Relaxed structures: In3Ga4BN8

In In3Ga4BN8, every N atom was replaced by P, As or Sb. Each began in the structure of In3Ga4BN8, and the atoms and the lattice relaxed within its symmetry.

In3Ga4BN8 (P3m1), unstable to distortion according to a learned potential, relaxed in PBEsol (VASP):
{"group": "P3m1", "cell": {"a": 3.246, "c": 21.399}, "sites": [["B", "1a", 0, 0, 0.6364], ["Ga", "1a", 0, 0, 0.1178], ["Ga", "1c", "2/3", "1/3", 0.5215], ["Ga", "1c", "2/3", "1/3", 0.7352], ["Ga", "1c", "2/3", "1/3", 0.9974], ["In", "1a", 0, 0, 0.391], ["In", "1a", 0, 0, 0.8669], ["In", "1c", "2/3", "1/3", 0.2492], ["N", "1a", 0, 0, 0.2068], ["N", "1a", 0, 0, 0.4916], ["N", "1a", 0, 0, 0.7061], ["N", "1a", 0, 0, 0.9674], ["N", "1c", "2/3", "1/3", 0.0877], ["N", "1c", "2/3", "1/3", 0.3481], ["N", "1c", "2/3", "1/3", 0.6123], ["N", "1c", "2/3", "1/3", 0.8243]]}

In3Ga4BP8 (P3m1), relaxed in PBEsol (VASP):
{"group": "P3m1", "cell": {"a": 3.869, "c": 25.833}, "sites": [["B", "1a", 0, 0, 0.6312], ["Ga", "1a", 0, 0, 0.1197], ["Ga", "1c", "2/3", "1/3", 0.5164], ["Ga", "1c", "2/3", "1/3", 0.739], ["Ga", "1c", "2/3", "1/3", 0.9981], ["In", "1a", 0, 0, 0.3883], ["In", "1a", 0, 0, 0.8697], ["In", "1c", "2/3", "1/3", 0.2507], ["P", "1a", 0, 0, 0.2104], ["P", "1a", 0, 0, 0.486], ["P", "1a", 0, 0, 0.708], ["P", "1a", 0, 0, 0.9677], ["P", "1c", "2/3", "1/3", 0.0895], ["P", "1c", "2/3", "1/3", 0.3477], ["P", "1c", "2/3", "1/3", 0.6079], ["P", "1c", "2/3", "1/3", 0.8296]]}

In3Ga4BAs8 (P3m1), relaxed in PBEsol (VASP):
{"group": "P3m1", "cell": {"a": 4.027, "c": 26.871}, "sites": [["As", "1a", 0, 0, 0.211], ["As", "1a", 0, 0, 0.4852], ["As", "1a", 0, 0, 0.7087], ["As", "1a", 0, 0, 0.9677], ["As", "1c", "2/3", "1/3", 0.0897], ["As", "1c", "2/3", "1/3", 0.3476], ["As", "1c", "2/3", "1/3", 0.6074], ["As", "1c", "2/3", "1/3", 0.8304], ["B", "1a", 0, 0, 0.6307], ["Ga", "1a", 0, 0, 0.12], ["Ga", "1c", "2/3", "1/3", 0.5156], ["Ga", "1c", "2/3", "1/3", 0.7396], ["Ga", "1c", "2/3", "1/3", 0.998], ["In", "1a", 0, 0, 0.3877], ["In", "1a", 0, 0, 0.8699], ["In", "1c", "2/3", "1/3", 0.2507]]}

In3Ga4BSb8 (P3m1), relaxed in PBEsol (VASP):
{"group": "P3m1", "cell": {"a": 4.337, "c": 28.897}, "sites": [["B", "1a", 0, 0, 0.6293], ["Ga", "1a", 0, 0, 0.1206], ["Ga", "1c", "2/3", "1/3", 0.5145], ["Ga", "1c", "2/3", "1/3", 0.74], ["Ga", "1c", "2/3", "1/3", 0.998], ["In", "1a", 0, 0, 0.387], ["In", "1a", 0, 0, 0.8703], ["In", "1c", "2/3", "1/3", 0.2512], ["Sb", "1a", 0, 0, 0.2122], ["Sb", "1a", 0, 0, 0.4841], ["Sb", "1a", 0, 0, 0.7092], ["Sb", "1a", 0, 0, 0.9676], ["Sb", "1c", "2/3", "1/3", 0.0901], ["Sb", "1c", "2/3", "1/3", 0.3478], ["Sb", "1c", "2/3", "1/3", 0.6065], ["Sb", "1c", "2/3", "1/3", 0.8314]]}
